Relaxed structures: Ta2O5

In Ta2O5, every Ta atom was replaced by V or Nb. Each began in the structure of Ta2O5, and the atoms and the lattice relaxed within its symmetry.

V2O5 (Pbam), unstable to distortion according to a learned potential, relaxed in PBE (VASP):
{"group": "Pbam", "cell": {"a": 5.282, "b": 11.869, "c": 3.27}, "sites": [["O", "2b", 0, 0, 0.5], ["O", "4g", 0.2045, 0.3826, 0], ["O", "4h", 0.0824, 0.2218, 0.5], ["V", "4h", 0.1546, 0.8662, 0.5]]}

V2O5 (Pbam), held on the lattice of Ta2O5, relaxed in PBE (VASP) (doubtful: a control may not isolate what it is meant to, or may not be quite as described):
{"group": "Pbam", "cell": {"a": 5.778, "b": 12.03, "c": 3.616}, "sites": [["O", "2b", 0, 0, 0.5], ["O", "4g", 0.1577, 0.8553, 0], ["O", "4h", 0.1686, 0.217, 0.5], ["V", "4h", 0.0731, 0.8541, 0.5]]}
